Relaxed structures: Ge2V2Te5

In Ge2V2Te5, every Ge atom was replaced by Sn or Pb. Each began in the structure of Ge2V2Te5, and the atoms and the lattice relaxed within its symmetry.

Sn2V2Te5 (P-3m1), held on the lattice of Ge2V2Te5, spin-polarized, relaxed in rVV10:
{"group": "P-3m1", "cell": {"a": 4.124, "c": 16.614}, "sites": [["Sn", "2d", "1/3", "2/3", 0.8813], ["Te", "1a", 0, 0, 0], ["Te", "2d", "1/3", "2/3", 0.2401], ["Te", "2d", "1/3", "2/3", 0.5837], ["V", "2c", 0, 0, 0.3362]]}
